Relaxed structures: Nb3B4

Biaxial strain was applied to Nb3B4 in the (010) plane. Positive strain is tensile. The atoms and the rest of the lattice relaxed, so that the only stress is the imposed one.

Nb3B4 (Immm), +0.8% biaxial strain in the (010) plane, relaxed in r2SCAN (VASP):
{"group": "Immm", "cell": {"a": 3.169, "b": 3.284, "c": 14.207}, "sites": [["B", "4i", 0, 0, 0.4358], ["B", "4j", 0, 0.5, 0.132], ["Nb", "2a", 0, 0, 0], ["Nb", "4j", 0, 0.5, 0.3151]]}

Nb3B4 (Immm), +0.8% biaxial strain in the (010) plane, relaxed in PBEsol (Quantum ESPRESSO):
{"group": "Immm", "cell": {"a": 3.156, "b": 3.26, "c": 14.144}, "sites": [["B", "4i", 0, 0, 0.4357], ["B", "4j", 0, 0.5, 0.1323], ["Nb", "2a", 0, 0, 0], ["Nb", "4j", 0, 0.5, 0.3149]]}

Nb3B4 (Immm), +1.6% biaxial strain in the (010) plane, relaxed in r2SCAN (VASP):
{"group": "Immm", "cell": {"a": 3.194, "b": 3.268, "c": 14.32}, "sites": [["B", "4i", 0, 0, 0.4359], ["B", "4j", 0, 0.5, 0.1318], ["Nb", "2a", 0, 0, 0], ["Nb", "4j", 0, 0.5, 0.3152]]}

Nb3B4 (Immm), +1.6% biaxial strain in the (010) plane, relaxed in PBEsol (Quantum ESPRESSO):
{"group": "Immm", "cell": {"a": 3.181, "b": 3.244, "c": 14.257}, "sites": [["B", "4i", 0, 0, 0.4358], ["B", "4j", 0, 0.5, 0.132], ["Nb", "2a", 0, 0, 0], ["Nb", "4j", 0, 0.5, 0.3149]]}

Nb3B4 (Immm), +2.4% biaxial strain in the (010) plane, relaxed in r2SCAN (VASP):
{"group": "Immm", "cell": {"a": 3.22, "b": 3.253, "c": 14.433}, "sites": [["B", "4i", 0, 0, 0.436], ["B", "4j", 0, 0.5, 0.1316], ["Nb", "2a", 0, 0, 0], ["Nb", "4j", 0, 0.5, 0.3153]]}

Nb3B4 (Immm), +2.4% biaxial strain in the (010) plane, relaxed in PBEsol (Quantum ESPRESSO):
{"group": "Immm", "cell": {"a": 3.206, "b": 3.229, "c": 14.369}, "sites": [["B", "4i", 0, 0, 0.4358], ["B", "4j", 0, 0.5, 0.1318], ["Nb", "2a", 0, 0, 0], ["Nb", "4j", 0, 0.5, 0.315]]}

Nb3B4 (Immm), +2.4% biaxial strain in the (010) plane, other dimensions held, relaxed in r2SCAN (VASP):
{"group": "Immm", "cell": {"a": 3.22, "b": 3.301, "c": 14.433}, "sites": [["B", "4i", 0, 0, 0.4359], ["B", "4j", 0, 0.5, 0.1316], ["Nb", "2a", 0, 0, 0], ["Nb", "4j", 0, 0.5, 0.3155]]}

Nb3B4 (Immm), +2.4% biaxial strain in the (010) plane, other dimensions held, relaxed in PBEsol (Quantum ESPRESSO):
{"group": "Immm", "cell": {"a": 3.206, "b": 3.277, "c": 14.369}, "sites": [["B", "4i", 0, 0, 0.4358], ["B", "4j", 0, 0.5, 0.1319], ["Nb", "2a", 0, 0, 0], ["Nb", "4j", 0, 0.5, 0.3152]]}
